Relaxed structures: BaCa2Cu2Ga2

In BaCa2Cu2Ga2, every Ga atom was replaced by Al, Si or In. Each began in the structure of BaCa2Cu2Ga2, and the atoms and the lattice relaxed within its symmetry.

BaCa2Cu2Ga2 (R-3m), relaxed in PBEsol (VASP) (doubtful: two programs disagree under PBEsol):
{"group": "R-3m", "cell": {"a": 4.347, "c": 33.031}, "sites": [["Ba", "3a", 0, 0, 0], ["Ca", "6c", 0, 0, 0.1228], ["Cu", "6c", 0, 0, 0.4061], ["Ga", "6c", 0, 0, 0.2608]]}

BaCa2Cu2Ga2 (R-3m), relaxed in optPBE-vdW (VASP):
{"group": "R-3m", "cell": {"a": 4.463, "c": 32.81}, "sites": [["Ba", "3a", 0, 0, 0], ["Ca", "6c", 0, 0, 0.1243], ["Cu", "6c", 0, 0, 0.4076], ["Ga", "6c", 0, 0, 0.2586]]}

BaCa2Cu2Al2 (R-3m), relaxed in PBEsol (VASP):
{"group": "R-3m", "cell": {"a": 4.374, "c": 33.757}, "sites": [["Al", "6c", 0, 0, 0.261], ["Ba", "3a", 0, 0, 0], ["Ca", "6c", 0, 0, 0.1241], ["Cu", "6c", 0, 0, 0.407]]}

BaCa2Cu2Al2 (R-3m), relaxed in optPBE-vdW (VASP):
{"group": "R-3m", "cell": {"a": 4.482, "c": 33.337}, "sites": [["Al", "6c", 0, 0, 0.2586], ["Ba", "3a", 0, 0, 0], ["Ca", "6c", 0, 0, 0.1257], ["Cu", "6c", 0, 0, 0.4084]]}

BaCa2Cu2Si2 (R-3m), relaxed in PBEsol (VASP):
{"group": "R-3m", "cell": {"a": 4.135, "c": 36.414}, "sites": [["Ba", "3a", 0, 0, 0], ["Ca", "6c", 0, 0, 0.117], ["Cu", "6c", 0, 0, 0.4007], ["Si", "6c", 0, 0, 0.2662]]}

BaCa2Cu2Si2 (R-3m), relaxed in optPBE-vdW (VASP):
{"group": "R-3m", "cell": {"a": 4.223, "c": 36.447}, "sites": [["Ba", "3a", 0, 0, 0], ["Ca", "6c", 0, 0, 0.1177], ["Cu", "6c", 0, 0, 0.4014], ["Si", "6c", 0, 0, 0.2654]]}

BaCa2Cu2In2 (R-3m), relaxed in PBEsol (VASP):
{"group": "R-3m", "cell": {"a": 4.621, "c": 31.978}, "sites": [["Ba", "3a", 0, 0, 0], ["Ca", "6c", 0, 0, 0.1268], ["Cu", "6c", 0, 0, 0.4107], ["In", "6c", 0, 0, 0.257]]}

BaCa2Cu2In2 (R-3m), relaxed in optPBE-vdW (VASP):
{"group": "R-3m", "cell": {"a": 4.74, "c": 31.963}, "sites": [["Ba", "3a", 0, 0, 0], ["Ca", "6c", 0, 0, 0.1278], ["Cu", "6c", 0, 0, 0.4115], ["In", "6c", 0, 0, 0.2553]]}

BaCa2Cu2Si2 (R-3m), held on the lattice of BaCa2Cu2Ga2, relaxed in r2SCAN (VASP):
{"group": "R-3m", "cell": {"a": 4.388, "c": 33.724}, "sites": [["Ba", "3a", 0, 0, 0], ["Ca", "6c", 0, 0, 0.1183], ["Cu", "6c", 0, 0, 0.4051], ["Si", "6c", 0, 0, 0.2607]]}

BaCa2Cu2Si2 (R-3m), held on the lattice of BaCa2Cu2Ga2, relaxed in PBEsol (VASP):
{"group": "R-3m", "cell": {"a": 4.347, "c": 33.025}, "sites": [["Ba", "3a", 0, 0, 0], ["Ca", "6c", 0, 0, 0.1196], ["Cu", "6c", 0, 0, 0.4052], ["Si", "6c", 0, 0, 0.2606]]}

BaCa2Cu2Si2 (R-3m), held on the lattice of BaCa2Cu2Ga2, relaxed in optPBE-vdW (VASP):
{"group": "R-3m", "cell": {"a": 4.463, "c": 32.809}, "sites": [["Ba", "3a", 0, 0, 0], ["Ca", "6c", 0, 0, 0.121], ["Cu", "6c", 0, 0, 0.4071], ["Si", "6c", 0, 0, 0.258]]}
